Relaxed structures: BeAg2GeSe4

In BeAg2GeSe4, every Ag atom was replaced by Li, Cu or Au. Each began in the structure of BeAg2GeSe4, and the atoms and the lattice relaxed within its symmetry.

BeAg2GeSe4 (Ama2), relaxed in PBEsol (GPAW):
{"group": "Ama2", "cell": {"a": 8.48, "b": 8.116, "c": 10.626}, "sites": [["Ag", "4a", 0, 0, 0.4973], ["Ag", "4b", 0.25, 0.249, 0.7454], ["Be", "4b", 0.25, 0.2228, 0.2485], ["Ge", "4a", 0, 0, 0.9987], ["Se", "4b", 0.25, 0.0157, 0.3713], ["Se", "4b", 0.25, 0.4676, 0.3708], ["Se", "8c", 0.0264, 0.2401, 0.1341]]}

BeAu2GeSe4 (Ama2), held on the lattice of BeAg2GeSe4, relaxed in PBEsol (GPAW):
{"group": "Ama2", "cell": {"a": 8.48, "b": 8.117, "c": 10.625}, "sites": [["Au", "4a", 0, 0, 0.4982], ["Au", "4b", 0.25, 0.2521, 0.7532], ["Be", "4b", 0.25, 0.2281, 0.2451], ["Ge", "4a", 0, 0, 0.9957], ["Se", "4b", 0.25, 0.0202, 0.372], ["Se", "4b", 0.25, 0.4678, 0.3655], ["Se", "8c", 0.023, 0.2417, 0.1351]]}
